Crystal record: YHfNO2 (I212121)

YHfNO2 was modelled from YTiNO2 (I212121; itself made from LaTiNO2 by substitution) by replacing Ti by Hf.

Our DFT code relaxed the cell in r2SCAN, with our DFT code's soft PAW datasets, plane waves to 500 eV, Gaussian smearing of 0.02 eV. A copy was also relaxed with the hybrid HSE06 (VASP) and PBEsol (our DFT code).

Computing times, on virtual CPUs of a shared AMD EPYC server
Method | k-points | One run
r2SCAN (our DFT code) | 6×6×6 | 58 s on 1 CPU
PBEsol (our DFT code) | 6×6×6 | 36 s on 1 CPU
mBEEF (VASP) | 6×6×6 | not given
r2SCAN+D3(BJ) (our DFT code) | 6×6×6 | 38 s on 1 CPU
HSE06 (VASP) | 3×3×3 | not given
One run is the wall time to compute the 10-atom cell from scratch, at fixed geometry with those k-points, plus any analysis of its bands, orbitals and charges, which differs between methods. Semilocal runs correct the energies, forces and stresses of HSE06 (VASP) for a coarse k-mesh, and a single run's time leaves them out.

A machine-learned potential finds that this structure, once disturbed, distorts and gains at least 7 meV per atom. The HSE06 k-mesh is coarse, which can put its gap about 0.05 eV off.

Orthorhombic, I212121 (No. 24), with a = 5.643 Å, b = 5.762 Å, c = 8.041 Å
N 4c (0, 1/4, 0.578)
O 4a (0.115, 0, 1/4), 4c (0, 1/4, 0.930)
Hf 4b (1/4, 0.984, 0)
Y 4a (0.714, 0, 1/4)

Y has 2 N at 2.33 and 3 O at 2.27 to 2.37 Å; Hf has 2 N at 2.05 and 4 O at 2.15 to 2.16 Å.

Property | Method and value
Band gap (eV) | r2SCAN gives 2.91, HSE06 gives 3.65, PBEsol gives 2.38
Formation energy (eV/atom) | r2SCAN gives −3.079, HSE06 gives −3.013, PBEsol gives −2.871
Volume per atom (Å³) | r2SCAN gives 13.07, HSE06 gives 12.91, PBEsol gives 12.90
Harmonic-mean electron mass (m_e) | r2SCAN gives 0.575, HSE06 gives 0.541, PBEsol gives 0.539
Harmonic-mean hole mass (m_e) | r2SCAN gives 1.01, HSE06 gives 0.96, PBEsol gives 0.97
Long-wavelength refractive index | r2SCAN gives 2.32, PBEsol gives 2.44

In r2SCAN the gap is indirect; the conduction edge is mainly Hf d and Y d.

At 0 K, r2SCAN finds no imaginary vibration at the zone centre, though PBEsol finds a vibration that is very soft or unstable.